Trigonal Hg2Cd5S4Se3 from first principles

This crystal was derived from Hg2Zn5S4Se3 (R3m; itself made from ZnS by substitution) by replacing Zn by Cd.

How was it computed?
We optimised the atoms and lattice with plane-wave HSE06 in VASP, keeping the symmetry. For comparison we relaxed it with r2SCAN (VASP) and the machine-learned potential PET-OMAD-S.

Computing times, on virtual CPUs of a shared Intel Xeon server
Method | k-points | One run
HSE06 (VASP) | 3×3×3 | 15 min on 16 CPUs
r2SCAN (VASP) | 7×7×7 | 6 min on 16 CPUs
PET-OMAD-S | n/a | under 1 s on 1 CPU
One run is the wall time to compute the 14-atom cell from scratch, at fixed geometry with those k-points, plus any analysis of its bands, orbitals and charges, which differs between methods. Semilocal runs correct the energies, forces and stresses of HSE06 (VASP) for a coarse k-mesh, and a single run's time leaves them out.

Spin-orbit coupling is left out of the properties listed below, though the crystal holds Hg. The formation energy's elemental references include the S8 molecule. The HSE06 k-mesh is coarse, which can put its gap about 0.1 eV off.

What does the calculation predict?
Property | Method and value
Band gap (eV) | HSE06 gives 0.88, r2SCAN gives 0.36
Formation energy (eV/atom) | HSE06 gives −0.600, r2SCAN gives −0.606, PET-OMAD-S gives −0.478
Volume per atom (Å³) | HSE06 gives 27.14, r2SCAN gives 27.11, PET-OMAD-S gives 26.33
Bulk modulus (GPa) | PET-OMAD-S gives 55

In HSE06 the valence edge is mainly Se p; the conduction edge is mainly Hg s, Cd s and S s. Local-orbital LDA in the program SIESTA disagrees on the band gap, giving 0.00 eV. PBEsol in the program VASP disagrees on the band gap, giving 0.00 eV.

What is known of its stability?
At 0 K, PET-OMAD-S finds no imaginary vibration in a supercell of 56 atoms.

Where are the atoms?
Trigonal, R3m (No. 160, hexagonal axes), with a = 4.249 Å, c = 72.903 Å
S 3a (0, 0, 0.0348), 3a (0, 0, 0.4636), 3a (0, 0, 0.9425), 3a (0, 0, 0.3223)
Cd 3a (0, 0, 0.9997), 3a (0, 0, 0.7122), 3a (0, 0, 0.4286), 3a (0, 0, 0.8077), 3a (0, 0, 0.5240)
Se 3a (0, 0, 0.7488), 3a (0, 0, 0.8442), 3a (0, 0, 0.5605)
Hg 3a (0, 0, 0.9074), 3a (0, 0, 0.2870)